Crystal record: La2Cu2Sn (Cmmm)

This crystal was derived from Y2Cu2Sn (Cmmm) by replacing Y by La.

PBEsol: plane-wave DFT (our DFT code), gave the structure
HSE06: hybrid DFT (our DFT code), relaxed for itself

Computing times, on virtual CPUs of a shared AMD EPYC server
Method | k-points | One run
PBEsol (our DFT code) | 10×10×11 | 52 s on 1 CPU
r2SCAN (our DFT code) | 10×10×11 | 58 s on 1 CPU
HISS (our DFT code) | 8×8×9 | 56 s on 8 CPUs
HSE06 (our DFT code) | 8×8×9 | 59 s on 8 CPUs
One run is the wall time to compute the 5-atom cell from scratch, at fixed geometry with those k-points, plus any analysis of its bands, orbitals and charges, which differs between methods.

The plasma energy is the unscreened one, from the bands' slopes on the Fermi surface, which was sampled on a fine grid of its own, and not on the k-mesh. It is not the plasmon's energy, which is shifted by transitions between bands. Among metals that have been measured, Drude fits to optical data mostly come within 10% of such values for simple and noble metals. They are up to about 40% lower for transition metals and their compounds, and lower still for strongly correlated ones. The mean over directions is a root mean square. The resistivity is only the part that phonons cause in a perfect, ordered crystal, by the Boltzmann equation with harmonic phonons and no thermal expansion. In tests, half of 74 compounds measured 1.1 to 2 times r2SCAN's value, or 1.2 to 2.1 times PBEsol's, in part from their defects. A quarter measured more, carbides often several times as much, and a few about a third less than was computed. With a mean free path under about 3 nm a real metal's resistivity begins to saturate. That is left out, and may be why PBEsol puts titanium's and vanadium's about 25% high. The mean over directions is the inverse of the mean conductivity, and is near a polycrystal's value. HSE06 tends to make a metal's bands too wide and its moments too large, so a GGA is often nearer to measurement.

data_La2Cu2Sn
_symmetry_space_group_name_H-M 'Cmmm'
_symmetry_Int_Tables_number 65
_cell_length_a 4.423
_cell_length_b 14.037
_cell_length_c 3.734
_cell_angle_alpha 90
_cell_angle_beta 90
_cell_angle_gamma 90
loop_
_atom_site_label
_atom_site_fract_x
_atom_site_fract_y
_atom_site_fract_z
Cu1 0 0.2966 0.5
La1 0 0.1286 0
Sn1 0 0.5 0.5

Property | PBEsol | HSE06
Formation energy (eV/atom) | −0.440 | −0.489
Volume per atom (Å³) | 23.18 | 24.54
Resistivity from phonons at 300 K (mean over directions), in μΩ cm | 71.4 | n/a
Drude plasma energy (mean over directions), in eV | 3.56 | n/a

It has no band gap in PBEsol. It has none in HISS or HSE06 either. WC in the program GPAW has no result, as it didn't converge within the allowed steps.

At 0 K, PBEsol finds no imaginary vibration in a supercell of 180 atoms, though the machine-learned potential PET-OMat-S finds a vibration that is very soft or unstable.